Relaxed structures: K2Zn3O4

One point defect at a time was put into K2Zn3O4: O vacancy (site 1 of 2); Zn vacancy (site 1 of 2); H interstitial. The perfect cell has 36 atoms. Its lattice was held, and the atoms relaxed.

K2Zn3O4 (C2/c), relaxed in r2SCAN:
{"group": "C2/c", "cell": {"a": 14.744, "b": 6.359, "c": 5.711, "beta": 102.77}, "sites": [["K", "8f", 0.1185, 0.122, 0.9873], ["O", "8f", 0.0584, 0.3222, 0.5437], ["O", "8f", 0.2363, 0.3761, 0.2835], ["Zn", "4e", 0, 0.4811, 0.25], ["Zn", "8f", 0.1914, 0.3828, 0.5853]]}

K2Zn3O4 (C2/c), relaxed in PBEsol:
{"group": "C2/c", "cell": {"a": 14.694, "b": 6.347, "c": 5.719, "beta": 103.15}, "sites": [["K", "8f", 0.1193, 0.1234, 0.486], ["O", "8f", 0.0577, 0.3208, 0.0446], ["O", "8f", 0.2359, 0.3766, 0.7843], ["Zn", "4e", 0, 0.4803, 0.75], ["Zn", "8f", 0.1908, 0.3827, 0.0841]]}

K2Zn3O4 (C2/c), relaxed in r2SCAN+rVV10:
{"group": "C2/c", "cell": {"a": 14.621, "b": 6.318, "c": 5.687, "beta": 102.77}, "sites": [["K", "8f", 0.1178, 0.1182, 0.9854], ["O", "8f", 0.0574, 0.3184, 0.5434], ["O", "8f", 0.2352, 0.3738, 0.281], ["Zn", "4e", 0, 0.4807, 0.25], ["Zn", "8f", 0.1908, 0.3833, 0.5845]]}

A neutral O vacancy (site 1 of 2) in K2Zn3O4 (C2/c), 36-atom cell, relaxed in r2SCAN:
35
Lattice="-7.3718 3.1793 -0.003 1.2648 6.3587 -5.5687 1.2648 -6.3587 -5.5687" pbc="T T T"
K 0.702 0.763 -11.103
O -1.684 0.765 -9.552
Zn -0.819 2.462 -8.897
O 1.119 2.108 -8.712
K -3.697 3.898 -8.354
K 0.149 -0.796 -8.248
O -4.645 1.187 -8.112
Zn -2.74 0.761 -7.873
O -1.788 2.397 -7.168
Zn 1.584 3.047 -7.006
Zn -5.647 -0.096 -6.837
O -2.353 5.559 -6.772
O -2.403 -0.761 -6.739
Zn -1.527 -2.406 -6.014
Zn -1.42 3.924 -6.037
O 0.398 -2.055 -5.806
O 0.487 4.303 -5.82
K -4.322 8.633 -5.667
K -4.304 2.452 -5.601
K -0.549 0.774 -5.46
O -5.3 5.239 -5.343
Zn -3.648 -0.68 -5.166
Zn -3.384 5.589 -5.082
O -2.694 -2.375 -4.404
O -2.457 3.956 -4.352
Zn -6.27 0.114 -4.255
Zn -6.419 6.489 -4.155
O -2.913 0.776 -3.999
Zn -2.053 2.437 -3.198
O -0.137 2.105 -2.915
K -1.163 -0.856 -2.792
K -4.985 3.951 -2.845
O -5.909 1.122 -2.574
Zn -4 0.721 -2.354
O -3.162 2.397 -1.565

A neutral O vacancy (site 1 of 2) in K2Zn3O4 (C2/c), 36-atom cell, relaxed in PBEsol:
35
Lattice="-7.3471 3.1737 0.0251 1.2818 6.3474 -5.5733 1.2818 -6.3474 -5.5733" pbc="T T T"
K 0.726 0.773 -11.101
O -1.647 0.758 -9.538
Zn -0.773 2.454 -8.89
O 1.162 2.095 -8.725
K -3.634 3.893 -8.349
K 0.17 -0.803 -8.244
O -4.608 1.201 -8.09
Zn -2.708 0.76 -7.867
O -1.742 2.393 -7.165
Zn 1.606 3.035 -7.013
Zn -5.601 -0.09 -6.819
O -2.326 5.551 -6.759
O -2.388 -0.758 -6.721
Zn -1.498 -2.401 -6.002
Zn -1.382 3.917 -6.026
O 0.425 -2.046 -5.815
O 0.522 4.304 -5.828
K -4.271 8.607 -5.66
K -4.251 2.44 -5.587
K -0.544 0.78 -5.448
O -5.274 5.22 -5.318
Zn -3.628 -0.677 -5.15
Zn -3.36 5.576 -5.074
O -2.671 -2.375 -4.399
O -2.423 3.946 -4.347
Zn -6.228 0.116 -4.233
Zn -6.379 6.484 -4.132
O -2.887 0.771 -3.98
Zn -2.027 2.434 -3.179
O -0.112 2.098 -2.916
K -1.165 -0.866 -2.778
K -4.953 3.955 -2.827
O -5.891 1.129 -2.548
Zn -3.987 0.718 -2.348
O -3.145 2.396 -1.556

A neutral O vacancy (site 1 of 2) in K2Zn3O4 (C2/c), 36-atom cell, relaxed in r2SCAN+rVV10:
35
Lattice="-7.3106 3.1588 0.0006 1.257 6.3176 -5.5466 1.257 -6.3176 -5.5466" pbc="T T T"
K 0.714 0.735 -11.054
O -1.679 0.773 -9.526
Zn -0.798 2.45 -8.862
O 1.13 2.07 -8.683
K -3.673 3.855 -8.324
K 0.156 -0.762 -8.206
O -4.619 1.197 -8.076
Zn -2.72 0.754 -7.843
O -1.755 2.368 -7.129
Zn 1.573 3.023 -6.982
Zn -5.599 -0.098 -6.804
O -2.341 5.51 -6.754
O -2.398 -0.768 -6.719
Zn -1.507 -2.39 -5.982
Zn -1.4 3.894 -6.008
O 0.407 -2.013 -5.779
O 0.5 4.297 -5.795
K -4.292 8.603 -5.652
K -4.276 2.449 -5.583
K -0.534 0.748 -5.428
O -5.272 5.18 -5.323
Zn -3.63 -0.675 -5.138
Zn -3.364 5.556 -5.064
O -2.669 -2.346 -4.371
O -2.425 3.943 -4.319
Zn -6.197 0.105 -4.243
Zn -6.365 6.447 -4.134
O -2.889 0.782 -3.991
Zn -2.028 2.425 -3.177
O -0.121 2.064 -2.896
K -1.137 -0.833 -2.774
K -4.947 3.905 -2.841
O -5.872 1.134 -2.567
Zn -3.971 0.714 -2.346
O -3.128 2.37 -1.541

A neutral Zn vacancy (site 1 of 2) in K2Zn3O4 (C2/c), 36-atom cell, spin-polarized, relaxed in r2SCAN:
35
Lattice="-7.3718 3.1793 -0.003 1.2648 6.3587 -5.5687 1.2648 -6.3587 -5.5687" pbc="T T T"
K -3.151 2.376 -10.999
O -1.649 0.769 -9.521
Zn -0.779 2.455 -8.793
K 0.243 -0.849 -8.473
K -3.84 4.239 -8.444
O -4.619 1.039 -8.154
O 0.907 1.81 -8.172
Zn -2.733 0.758 -7.88
O -2.016 2.502 -7.239
Zn 1.574 -3.345 -6.986
Zn -5.788 6.282 -6.94
O -2.255 -0.715 -6.731
O -2.297 5.651 -6.713
O 0.467 -2.013 -6.163
Zn -1.375 -2.39 -6.07
Zn -1.505 3.936 -6.08
O 0.377 4.267 -5.765
O -5.099 -1.419 -5.723
K -0.352 0.823 -5.708
K -4.501 2.341 -5.609
K -0.386 -5.377 -5.456
O -5.258 5.252 -5.282
Zn -3.403 -0.772 -5.119
Zn -3.376 5.618 -5.06
O -2.394 -2.418 -4.393
O -2.57 3.901 -4.418
Zn 0.931 3.233 -4.182
O -3.079 0.71 -3.94
Zn -2.121 2.384 -3.326
O -0.234 2.018 -3.109
K -1.021 -0.765 -2.746
K -5.069 3.973 -2.686
Zn -4.076 0.806 -2.238
O -5.921 1.229 -2.188
O -3.104 2.436 -1.612

A neutral Zn vacancy (site 1 of 2) in K2Zn3O4 (C2/c), 36-atom cell, spin-polarized, relaxed in PBEsol:
35
Lattice="-7.3471 3.1737 0.0251 1.2818 6.3474 -5.5733 1.2818 -6.3474 -5.5733" pbc="T T T"
K -3.091 2.371 -10.982
O -1.615 0.761 -9.509
Zn -0.733 2.448 -8.783
K 0.271 -0.856 -8.473
K -3.799 4.26 -8.435
O 0.94 1.777 -8.165
O -4.584 1.03 -8.132
Zn -2.699 0.753 -7.875
O -1.999 2.513 -7.256
Zn 1.596 -3.35 -6.984
Zn -5.742 6.267 -6.922
O -2.226 -0.701 -6.708
O -2.27 5.652 -6.695
O 0.515 -1.988 -6.176
Zn -1.319 -2.374 -6.064
Zn -1.478 3.928 -6.081
O 0.399 4.255 -5.77
O -5.068 -1.443 -5.697
K -0.321 0.834 -5.729
K -4.451 2.328 -5.606
K -0.38 -5.356 -5.449
O -5.228 5.232 -5.254
Zn -3.375 -0.778 -5.108
Zn -3.352 5.604 -5.049
O -2.334 -2.415 -4.391
O -2.54 3.884 -4.423
Zn 0.94 3.222 -4.186
O -3.077 0.704 -3.916
Zn -2.099 2.374 -3.317
O -0.216 2 -3.115
K -1.014 -0.762 -2.737
K -5.037 3.971 -2.65
Zn -4.07 0.82 -2.219
O -5.908 1.249 -2.145
O -3.069 2.441 -1.605

A neutral Zn vacancy (site 1 of 2) in K2Zn3O4 (C2/c), 36-atom cell, spin-polarized, relaxed in r2SCAN+rVV10:
35
Lattice="-7.3106 3.1588 0.0006 1.257 6.3176 -5.5466 1.257 -6.3176 -5.5466" pbc="T T T"
K -3.109 2.363 -10.977
O -1.632 0.773 -9.49
Zn -0.756 2.441 -8.753
K 0.237 -0.833 -8.417
K -3.801 4.159 -8.419
O -4.588 1.069 -8.115
O 0.923 1.779 -8.144
Zn -2.709 0.75 -7.848
O -1.977 2.469 -7.186
Zn 1.56 -3.314 -6.952
Zn -5.733 6.242 -6.916
O -2.24 -0.729 -6.718
O -2.287 5.602 -6.705
O 0.475 -1.984 -6.106
Zn -1.359 -2.386 -6.028
Zn -1.478 3.912 -6.046
O -5.072 -1.424 -5.696
K -0.353 0.8 -5.659
O 0.396 4.276 -5.744
K -4.461 2.353 -5.588
K -0.374 -5.38 -5.427
O -5.225 5.209 -5.262
Zn -3.384 -0.763 -5.102
Zn -3.349 5.587 -5.046
O -2.383 -2.393 -4.357
O -2.54 3.89 -4.384
Zn 0.927 3.23 -4.165
O -3.045 0.719 -3.943
Zn -2.099 2.375 -3.3
O -0.217 2.002 -3.09
K -1.012 -0.743 -2.729
K -5.029 3.935 -2.69
Zn -4.053 0.791 -2.251
O -5.889 1.237 -2.212
O -3.078 2.403 -1.587

A neutral H interstitial in K2Zn3O4 (C2/c), 36-atom cell, relaxed in r2SCAN:
37
Lattice="-7.3718 3.1793 -0.003 1.2648 6.3587 -5.5687 1.2648 -6.3587 -5.5687" pbc="T T T"
O -1.658 0.855 -9.512
Zn -0.671 2.461 -8.753
K -3.667 3.689 -8.664
O 1.224 1.891 -8.638
K 0.169 -0.775 -8.291
O -4.635 1.143 -8.041
Zn -2.715 0.769 -7.831
O -1.791 2.421 -7.124
Zn -5.218 5.849 -7.103
Zn -5.773 -0.125 -6.931
O -2.299 -0.782 -6.766
O -2.9 5.491 -6.836
H 0.715 4.221 -6.216
Zn -1.419 -2.432 -6.053
Zn -1.733 3.996 -6.067
O 0.479 -2.053 -5.803
K -4.423 2.403 -5.61
K -0.541 -5.495 -5.527
K -0.477 0.834 -5.515
O 0.164 4.637 -5.53
O -5.252 -1.167 -5.345
O -5.425 5.358 -5.246
Zn -3.354 -0.76 -5.091
Zn -3.485 5.677 -4.912
O -2.419 -2.402 -4.339
O -2.631 3.992 -4.322
Zn -6.393 0.087 -4.2
Zn 0.897 3.333 -4.062
O -2.963 0.787 -3.991
Zn -2.12 2.463 -3.244
O -0.226 2.065 -2.986
K -1.043 -0.726 -2.826
K -5.028 3.982 -2.783
O -6.004 1.166 -2.551
Zn -4.056 0.75 -2.377
O -3.189 2.383 -1.575
K -5.466 2.382 -0.116

A neutral H interstitial in K2Zn3O4 (C2/c), 36-atom cell, relaxed in PBEsol:
37
Lattice="-7.3471 3.1737 0.0251 1.2818 6.3474 -5.5733 1.2818 -6.3474 -5.5733" pbc="T T T"
O -1.62 0.854 -9.499
Zn -0.623 2.458 -8.75
K -3.61 3.687 -8.662
O 1.263 1.876 -8.646
K 0.185 -0.771 -8.271
O -4.6 1.164 -8.023
Zn -2.684 0.774 -7.824
O -1.741 2.424 -7.126
Zn -5.148 5.825 -7.086
Zn -5.727 -0.124 -6.91
O -2.268 -0.774 -6.753
O -2.907 5.473 -6.829
H 0.736 4.159 -6.24
Zn -1.712 3.988 -6.054
Zn -1.38 -2.424 -6.038
O 0.516 -2.034 -5.805
K -4.379 2.387 -5.596
O 0.186 4.623 -5.566
K -0.512 -5.49 -5.513
K -0.468 0.853 -5.501
O -5.227 -1.173 -5.319
O -5.403 5.361 -5.228
Zn -3.33 -0.757 -5.085
Zn -3.462 5.668 -4.891
O -2.387 -2.399 -4.332
O -2.604 3.983 -4.312
Zn -6.351 0.092 -4.172
Zn 0.903 3.345 -4.067
O -2.943 0.783 -3.97
Zn -2.095 2.459 -3.22
O -0.2 2.057 -2.993
K -1.034 -0.734 -2.816
K -4.987 3.987 -2.767
O -5.992 1.173 -2.515
Zn -4.042 0.749 -2.367
O -3.166 2.376 -1.557
K -5.428 2.366 -0.103

A neutral H interstitial in K2Zn3O4 (C2/c), 36-atom cell, relaxed in r2SCAN+rVV10:
37
Lattice="-7.3106 3.1588 0.0006 1.257 6.3176 -5.5466 1.257 -6.3176 -5.5466" pbc="T T T"
O -1.649 0.871 -9.485
Zn -0.652 2.453 -8.708
O 1.228 1.853 -8.603
K -3.632 3.655 -8.632
K 0.181 -0.751 -8.247
O -4.61 1.151 -8.016
Zn -2.698 0.762 -7.804
O -1.766 2.393 -7.08
Zn -5.17 5.789 -7.063
Zn -5.722 -0.125 -6.9
O -2.293 -0.792 -6.753
O -2.871 5.445 -6.813
H 0.754 4.206 -6.221
Zn -1.4 -2.417 -6.023
Zn -1.691 3.97 -6.038
O 0.49 -2.014 -5.775
K -4.382 2.423 -5.604
K -0.534 -5.468 -5.496
K -0.472 0.795 -5.481
O 0.204 4.616 -5.527
O -5.227 -1.182 -5.321
O -5.382 5.276 -5.215
Zn -3.338 -0.751 -5.075
Zn -3.454 5.644 -4.887
O -2.39 -2.37 -4.307
O -2.576 3.984 -4.292
Zn -6.342 0.094 -4.173
Zn 0.889 3.303 -4.056
O -2.96 0.802 -3.99
Zn -2.095 2.45 -3.226
O -0.212 2.024 -2.971
K -1.052 -0.695 -2.789
K -4.998 3.933 -2.781
O -5.981 1.167 -2.517
Zn -4.034 0.746 -2.367
O -3.159 2.359 -1.559
K -5.44 2.391 -0.118
